Relaxed structures: Ag2HgBr2I2

In Ag2HgBr2I2, one Ag atom in 10 (site 1 of 2) was replaced by Cu or Zn. All runs used one cell of 35 atoms, in which the atoms and the lattice relaxed.

Ag2HgBr2I2 (C2), relaxed in r2SCAN (our DFT code):
{"group": "C2", "cell": {"a": 8.829, "b": 12.247, "c": 6.313, "beta": 133.94}, "sites": [["Ag", "2a", 0, 0.9934, 0], ["Ag", "2b", 0, 0.2604, 0.5], ["Br", "4c", 0.2497, 0.8723, 0.984], ["Hg", "2a", 0, 0.5088, 0], ["I", "4c", 0.235, 0.636, 0.5087]]}

Ag2HgBr2I2 (C2), relaxed in PBEsol (our DFT code):
{"group": "C2", "cell": {"a": 8.647, "b": 12.073, "c": 6.193, "beta": 133.83}, "sites": [["Ag", "2a", 0, 0.9974, 0], ["Ag", "2b", 0, 0.2573, 0.5], ["Br", "4c", 0.2467, 0.871, 0.9857], ["Hg", "2a", 0, 0.5069, 0], ["I", "4c", 0.2325, 0.6378, 0.5099]]}

Ag2HgBr2I2 (C2), relaxed in r2SCAN+D3(BJ) (our DFT code):
{"group": "C2", "cell": {"a": 8.784, "b": 11.914, "c": 6.283, "beta": 134.27}, "sites": [["Ag", "2a", 0, 0.008, 0], ["Ag", "2b", 0, 0.2386, 0.5], ["Br", "4c", 0.2276, 0.6308, 0.9701], ["Hg", "2a", 0, 0.4912, 0], ["I", "4c", 0.2216, 0.8607, 0.4902]]}

Ag2HgBr2I2 (C2), relaxed in HISS (our DFT code):
{"group": "C2", "cell": {"a": 8.822, "b": 12.55, "c": 6.287, "beta": 133.45}, "sites": [["Ag", "2a", 0, 0.9951, 0], ["Ag", "2b", 0, 0.2585, 0.5], ["Br", "4c", 0.2405, 0.3769, 0.0014], ["Hg", "2a", 0, 0.5078, 0], ["I", "4c", 0.2348, 0.632, 0.5022]]}

Ag2HgBr2I2 (C2), relaxed in HSE06 (our DFT code):
{"group": "C2", "cell": {"a": 8.864, "b": 12.665, "c": 6.328, "beta": 133.62}, "sites": [["Ag", "2a", 0, 0.9967, 0], ["Ag", "2b", 0, 0.2576, 0.5], ["Br", "4c", 0.2407, 0.3773, 0.9981], ["Hg", "2a", 0, 0.5067, 0], ["I", "4c", 0.2365, 0.6317, 0.5024]]}

Ag2HgBr2I2 (C2), relaxed in LDA (CP2K):
{"group": "C2", "cell": {"a": 8.591, "b": 11.738, "c": 6.137, "beta": 134.17}, "sites": [["Ag", "2a", 0, 0.0048, 0], ["Ag", "2b", 0, 0.2393, 0.5], ["Br", "4c", 0.23, 0.633, 0.9661], ["Hg", "2a", 0, 0.4952, 0], ["I", "4c", 0.2176, 0.8578, 0.4906]]}

Cu substituting for Ag (site 1 of 2) in Ag2HgBr2I2 (C2), 1 in 10, relaxed in r2SCAN (our DFT code):
{"group": "C2", "cell": {"a": 19.692, "b": 12.305, "c": 13.857, "beta": 133.72}, "sites": [["Ag", "2b", 0, 0.7633, 0.5], ["Ag", "4c", 0.096, 0.4939, 0.7938], ["Ag", "4c", 0.099, 0.2597, 0.2961], ["Ag", "4c", 0.1977, 0.9922, 0.6021], ["Ag", "4c", 0.1981, 0.7626, 0.0977], ["Br", "4c", 0.0433, 0.8832, 0.9019], ["Br", "4c", 0.0554, 0.3722, 0.9118], ["Br", "4c", 0.1461, 0.3711, 0.689], ["Br", "4c", 0.1528, 0.8724, 0.7154], ["Br", "4c", 0.2465, 0.87, 0.4944], ["Cu", "2a", 0, 0.9952, 0], ["Hg", "2a", 0, 0.5091, 0], ["Hg", "4c", 0.1003, 0.0111, 0.8078], ["Hg", "4c", 0.2051, 0.5067, 0.6043], ["I", "4c", 0.0479, 0.1354, 0.4096], ["I", "4c", 0.0556, 0.6364, 0.3945], ["I", "4c", 0.1399, 0.1239, 0.1766], ["I", "4c", 0.1496, 0.6352, 0.2125], ["I", "4c", 0.2475, 0.6379, 0.9834]]}

Cu substituting for Ag (site 1 of 2) in Ag2HgBr2I2 (C2), 1 in 10, relaxed in PBEsol (our DFT code):
{"group": "C2", "cell": {"a": 19.347, "b": 12.103, "c": 13.603, "beta": 133.64}, "sites": [["Ag", "2b", 0, 0.7593, 0.5], ["Ag", "4c", 0.097, 0.4984, 0.7951], ["Ag", "4c", 0.0988, 0.2562, 0.2962], ["Ag", "4c", 0.198, 0.9961, 0.6018], ["Ag", "4c", 0.1982, 0.7598, 0.0977], ["Br", "4c", 0.0435, 0.8815, 0.9027], ["Br", "4c", 0.0555, 0.3712, 0.9092], ["Br", "4c", 0.1457, 0.3702, 0.6913], ["Br", "4c", 0.153, 0.8713, 0.7125], ["Br", "4c", 0.2463, 0.8683, 0.4966], ["Cu", "2a", 0, 0.9957, 0], ["Hg", "2a", 0, 0.5072, 0], ["Hg", "4c", 0.1007, 0.0098, 0.807], ["Hg", "4c", 0.2047, 0.5045, 0.6037], ["I", "4c", 0.0477, 0.1377, 0.412], ["I", "4c", 0.0558, 0.638, 0.3925], ["I", "4c", 0.1402, 0.1253, 0.1755], ["I", "4c", 0.1493, 0.6374, 0.2139], ["I", "4c", 0.2483, 0.6409, 0.9818]]}

Cu substituting for Ag (site 1 of 2) in Ag2HgBr2I2 (C2), 1 in 10, relaxed in r2SCAN+D3(BJ) (our DFT code):
{"group": "C2", "cell": {"a": 19.503, "b": 11.98, "c": 13.811, "beta": 133.89}, "sites": [["Ag", "2b", 0, 0.7654, 0.5], ["Ag", "4c", 0.0958, 0.4913, 0.7936], ["Ag", "4c", 0.0993, 0.261, 0.296], ["Ag", "4c", 0.1972, 0.9908, 0.6016], ["Ag", "4c", 0.1983, 0.7639, 0.0981], ["Br", "4c", 0.0387, 0.88, 0.8965], ["Br", "4c", 0.0598, 0.3688, 0.9177], ["Br", "4c", 0.1419, 0.3681, 0.6829], ["Br", "4c", 0.1575, 0.8689, 0.7209], ["Br", "4c", 0.2427, 0.8676, 0.489], ["Cu", "2a", 0, 0.9953, 0], ["Hg", "2a", 0, 0.5092, 0], ["Hg", "4c", 0.1001, 0.0098, 0.8077], ["Hg", "4c", 0.2043, 0.508, 0.6033], ["I", "4c", 0.0471, 0.1385, 0.4108], ["I", "4c", 0.055, 0.6403, 0.391], ["I", "4c", 0.1413, 0.1277, 0.1746], ["I", "4c", 0.1494, 0.6381, 0.2149], ["I", "4c", 0.2477, 0.64, 0.982]]}

Cu substituting for Ag (site 1 of 2) in Ag2HgBr2I2 (C2), 1 in 10, relaxed in HISS (our DFT code):
{"group": "C2", "cell": {"a": 19.759, "b": 12.6, "c": 13.817, "beta": 133.6}, "sites": [["Ag", "2b", 0, 0.7604, 0.5], ["Ag", "4c", 0.0964, 0.497, 0.7941], ["Ag", "4c", 0.0995, 0.2583, 0.2973], ["Ag", "4c", 0.1977, 0.7605, 0.0975], ["Ag", "4c", 0.1978, 0.9936, 0.6026], ["Br", "4c", 0.0484, 0.8863, 0.9053], ["Br", "4c", 0.0504, 0.3769, 0.906], ["Br", "4c", 0.1476, 0.877, 0.7109], ["Br", "4c", 0.1509, 0.3754, 0.6942], ["Br", "4c", 0.2499, 0.8742, 0.4976], ["Cu", "2a", 0, 0.9947, 0], ["Hg", "2a", 0, 0.5074, 0], ["Hg", "4c", 0.0999, 0.0112, 0.8072], ["Hg", "4c", 0.2059, 0.5045, 0.6055], ["I", "4c", 0.0468, 0.1324, 0.4069], ["I", "4c", 0.0582, 0.6318, 0.3998], ["I", "4c", 0.1415, 0.1213, 0.1813], ["I", "4c", 0.1481, 0.6313, 0.2085], ["I", "4c", 0.2496, 0.6349, 0.9872]]}

Cu substituting for Ag (site 1 of 2) in Ag2HgBr2I2 (C2), 1 in 10, relaxed in HSE06 (our DFT code):
{"group": "C2", "cell": {"a": 19.841, "b": 12.706, "c": 13.9, "beta": 133.66}, "sites": [["Ag", "2b", 0, 0.7593, 0.5], ["Ag", "4c", 0.0966, 0.4983, 0.7944], ["Ag", "4c", 0.0994, 0.2572, 0.2971], ["Ag", "4c", 0.1978, 0.7596, 0.0977], ["Ag", "4c", 0.1981, 0.9951, 0.6025], ["Br", "4c", 0.0492, 0.8869, 0.9072], ["Br", "4c", 0.0497, 0.3772, 0.9042], ["Br", "4c", 0.1472, 0.8774, 0.7087], ["Br", "4c", 0.1514, 0.3761, 0.6962], ["Br", "4c", 0.2491, 0.3748, 0.5002], ["Cu", "2a", 0, 0.9954, 0], ["Hg", "2a", 0, 0.5065, 0], ["Hg", "4c", 0.1, 0.0101, 0.8067], ["Hg", "4c", 0.2056, 0.5039, 0.6052], ["I", "4c", 0.0474, 0.1321, 0.4067], ["I", "4c", 0.0575, 0.6318, 0.3997], ["I", "4c", 0.1408, 0.1208, 0.1816], ["I", "4c", 0.1484, 0.6313, 0.208], ["I", "4c", 0.2492, 0.6347, 0.9879]]}

Cu substituting for Ag (site 1 of 2) in Ag2HgBr2I2 (C2), 1 in 10, relaxed in LDA (CP2K):
{"group": "C2", "cell": {"a": 19.116, "b": 11.759, "c": 13.555, "beta": 133.9}, "sites": [["Ag", "2b", 0, 0.7635, 0.5], ["Ag", "4c", 0.0972, 0.4952, 0.7957], ["Ag", "4c", 0.0984, 0.2593, 0.2957], ["Ag", "4c", 0.1981, 0.9944, 0.6013], ["Ag", "4c", 0.1985, 0.7633, 0.0986], ["Br", "4c", 0.0379, 0.8782, 0.8961], ["Br", "4c", 0.0618, 0.367, 0.9174], ["Br", "4c", 0.1396, 0.3663, 0.6833], ["Br", "4c", 0.1598, 0.8667, 0.7196], ["Br", "4c", 0.2414, 0.8649, 0.4897], ["Cu", "2a", 0, 0.9962, 0], ["Hg", "2a", 0, 0.5053, 0], ["Hg", "4c", 0.1009, 0.0057, 0.8065], ["Hg", "4c", 0.2033, 0.5036, 0.6023], ["I", "4c", 0.046, 0.1413, 0.4129], ["I", "4c", 0.0555, 0.643, 0.3887], ["I", "4c", 0.1429, 0.1305, 0.1743], ["I", "4c", 0.148, 0.6417, 0.2161], ["I", "4c", 0.2495, 0.6442, 0.9812]]}

Zn substituting for Ag (site 1 of 2) in Ag2HgBr2I2 (C2), 1 in 10, relaxed in r2SCAN (our DFT code):
{"group": "C2", "cell": {"a": 19.915, "b": 12.28, "c": 13.934, "beta": 133.68}, "sites": [["Ag", "2b", 0, 0.759, 0.5], ["Ag", "4c", 0.093, 0.4934, 0.7904], ["Ag", "4c", 0.0946, 0.2618, 0.2919], ["Ag", "4c", 0.1949, 0.763, 0.094], ["Ag", "4c", 0.2034, 0.9864, 0.6071], ["Br", "4c", 0.0433, 0.8895, 0.902], ["Br", "4c", 0.0571, 0.3721, 0.9137], ["Br", "4c", 0.1467, 0.3657, 0.6971], ["Br", "4c", 0.152, 0.8716, 0.7138], ["Br", "4c", 0.2477, 0.8626, 0.4991], ["Hg", "2a", 0, 0.5081, 0], ["Hg", "4c", 0.1065, 0.0287, 0.7964], ["Hg", "4c", 0.1963, 0.4985, 0.594], ["I", "4c", 0.052, 0.641, 0.3878], ["I", "4c", 0.0554, 0.1335, 0.4178], ["I", "4c", 0.1405, 0.1247, 0.1785], ["I", "4c", 0.1496, 0.6347, 0.2109], ["I", "4c", 0.2439, 0.6395, 0.9787], ["Zn", "2a", 0, 0.9949, 0]]}

Zn substituting for Ag (site 1 of 2) in Ag2HgBr2I2 (C2), 1 in 10, relaxed in PBEsol (our DFT code):
{"group": "C2", "cell": {"a": 19.489, "b": 12.086, "c": 13.73, "beta": 133.7}, "sites": [["Ag", "2b", 0, 0.7582, 0.5], ["Ag", "4c", 0.0953, 0.4983, 0.7951], ["Ag", "4c", 0.0965, 0.2574, 0.2953], ["Ag", "4c", 0.197, 0.7575, 0.0981], ["Ag", "4c", 0.1999, 0.9937, 0.603], ["Br", "4c", 0.0443, 0.885, 0.9036], ["Br", "4c", 0.0557, 0.3708, 0.9095], ["Br", "4c", 0.1466, 0.3687, 0.6977], ["Br", "4c", 0.1539, 0.8686, 0.7102], ["Br", "4c", 0.2459, 0.8643, 0.4983], ["Hg", "2a", 0, 0.5068, 0], ["Hg", "4c", 0.1067, 0.0201, 0.8005], ["Hg", "4c", 0.1977, 0.4963, 0.595], ["I", "4c", 0.0525, 0.1388, 0.4178], ["I", "4c", 0.0543, 0.6399, 0.3907], ["I", "4c", 0.1428, 0.1273, 0.1796], ["I", "4c", 0.1492, 0.6368, 0.2143], ["I", "4c", 0.2439, 0.6443, 0.9767], ["Zn", "2a", 0, 0.9951, 0]]}

Zn substituting for Ag (site 1 of 2) in Ag2HgBr2I2 (C2), 1 in 10, relaxed in r2SCAN+D3(BJ) (our DFT code):
{"group": "C2", "cell": {"a": 19.748, "b": 11.927, "c": 13.893, "beta": 133.9}, "sites": [["Ag", "2b", 0, 0.7597, 0.5], ["Ag", "4c", 0.0922, 0.4915, 0.7903], ["Ag", "4c", 0.094, 0.2626, 0.2915], ["Ag", "4c", 0.196, 0.764, 0.094], ["Ag", "4c", 0.2044, 0.9861, 0.6074], ["Br", "4c", 0.0396, 0.8869, 0.897], ["Br", "4c", 0.0615, 0.3691, 0.9201], ["Br", "4c", 0.1415, 0.3622, 0.6907], ["Br", "4c", 0.1574, 0.8672, 0.7186], ["Br", "4c", 0.2452, 0.8606, 0.4945], ["Hg", "2a", 0, 0.5088, 0], ["Hg", "4c", 0.1067, 0.0253, 0.7969], ["Hg", "4c", 0.1943, 0.4992, 0.5924], ["I", "4c", 0.0517, 0.6463, 0.3839], ["I", "4c", 0.0543, 0.1356, 0.4191], ["I", "4c", 0.1425, 0.1281, 0.178], ["I", "4c", 0.1489, 0.6396, 0.2126], ["I", "4c", 0.2449, 0.6413, 0.9771], ["Zn", "2a", 0, 0.9956, 0]]}

Zn substituting for Ag (site 1 of 2) in Ag2HgBr2I2 (C2), 1 in 10, relaxed in HSE06 (our DFT code):
{"group": "C2", "cell": {"a": 20.019, "b": 12.711, "c": 13.98, "beta": 133.58}, "sites": [["Ag", "2b", 0, 0.7565, 0.5], ["Ag", "4c", 0.0952, 0.2592, 0.292], ["Ag", "4c", 0.0959, 0.4977, 0.7943], ["Ag", "4c", 0.1963, 0.7596, 0.0973], ["Ag", "4c", 0.2022, 0.99, 0.6052], ["Br", "4c", 0.0485, 0.8917, 0.9087], ["Br", "4c", 0.0514, 0.3774, 0.9066], ["Br", "4c", 0.1468, 0.8767, 0.7074], ["Br", "4c", 0.1523, 0.3732, 0.7034], ["Br", "4c", 0.2476, 0.3682, 0.4952], ["Hg", "2a", 0, 0.5064, 0], ["Hg", "4c", 0.1049, 0.0241, 0.7961], ["Hg", "4c", 0.197, 0.4982, 0.5942], ["I", "4c", 0.0527, 0.6354, 0.3922], ["I", "4c", 0.054, 0.1312, 0.4131], ["I", "4c", 0.1397, 0.1197, 0.1813], ["I", "4c", 0.1486, 0.6301, 0.2073], ["I", "4c", 0.247, 0.6369, 0.9852], ["Zn", "2a", 0, 0.994, 0]]}

Zn substituting for Ag (site 1 of 2) in Ag2HgBr2I2 (C2), 1 in 10, relaxed in LDA (CP2K):
{"group": "C2", "cell": {"a": 19.297, "b": 11.744, "c": 13.724, "beta": 134.51}, "sites": [["Ag", "2b", 0, 0.7406, 0.5], ["Ag", "4c", 0.0975, 0.2407, 0.9002], ["Ag", "4c", 0.1017, 0.5051, 0.404], ["Ag", "4c", 0.1993, 0.7435, 0.2958], ["Ag", "4c", 0.2032, 0.0022, 0.8008], ["Br", "4c", 0.0479, 0.6397, 0.7128], ["Br", "4c", 0.0499, 0.131, 0.6894], ["Br", "4c", 0.1394, 0.118, 0.1017], ["Br", "4c", 0.1434, 0.6317, 0.0823], ["Br", "4c", 0.2468, 0.1361, 0.4885], ["Hg", "2a", 0, 0.4939, 0], ["Hg", "4c", 0.1003, 0.0058, 0.4035], ["Hg", "4c", 0.1937, 0.4974, 0.8031], ["I", "4c", 0.0322, 0.8657, 0.1791], ["I", "4c", 0.0698, 0.357, 0.218], ["I", "4c", 0.1324, 0.3561, 0.5862], ["I", "4c", 0.1669, 0.8555, 0.6102], ["I", "4c", 0.232, 0.8484, 0.9792], ["Zn", "2a", 0, 0.0024, 0]]}
